Crystal record: LiGe6 (Cmcm)

LiGe6 was derived from NaSi6 (Cmcm) by replacing Si by Ge, then replacing Na by Li.

How was it computed?
The geometry is from r2SCAN (our DFT code, 500 eV cutoff) under symmetry constraints. Values from PBEsol (our DFT code) and the machine-learned potential PET-OMat-S follow a separate relaxation.

Computing times, on virtual CPUs of a shared AMD EPYC server
Method | k-points | One run
r2SCAN (our DFT code) | 9×9×3 | 78 s on 2 CPUs
r2SCAN (VASP) | 9×9×3 | not given
PBEsol (our DFT code) | 9×9×3 | 1.8 min on 1 CPU
r2SCAN (our DFT code, second run) | 9×9×3 | 87 s on 1 CPU
HSE06 (our DFT code) | 9×9×3 | 56 s on 16 CPUs
PET-OMat-S | n/a | under 1 s on 1 CPU
One run is the wall time to compute the 14-atom cell from scratch, at fixed geometry with those k-points, plus any analysis of its bands, orbitals and charges, which differs between methods.

A machine-learned potential finds that this structure, once disturbed, distorts and gains at least 17 meV per atom. The density of states is a broadened average over interpolated bands, and can be 20% or more from the value at the Fermi level itself.

Where are the atoms?
The crystal is orthorhombic, Cmcm (No. 63), with a = 4.017 Å, b = 11.838 Å, c = 12.864 Å. Its sites are Li 4c (0, 0.1581, 3/4); Ge 8f (0, 0.0754, 0.1554), 8f (0, 0.2590, 0.0581), 8f (0, 0.4731, 0.0938).

What does the calculation predict?
Property | Method and value
Formation energy (eV/atom) | r2SCAN gives 0.066, PBEsol gives 0.025, PET-OMat-S gives 0.034
Volume per atom (Å³) | r2SCAN gives 21.85, PBEsol gives 21.65, PET-OMat-S gives 22.96
Density of states within 0.4 eV of E_F (states/eV per atom) | r2SCAN gives 0.27, PBEsol gives 0.30

It has no band gap in r2SCAN, and the states at the Fermi level are mainly Ge p and Ge s. It has none in HSE06 either.

What is known of its stability?
At 0 K, PET-OMat-S finds it unstable, with imaginary vibration at the zone centre (down to 119i cm⁻¹). In r2SCAN it is unstable against its elements.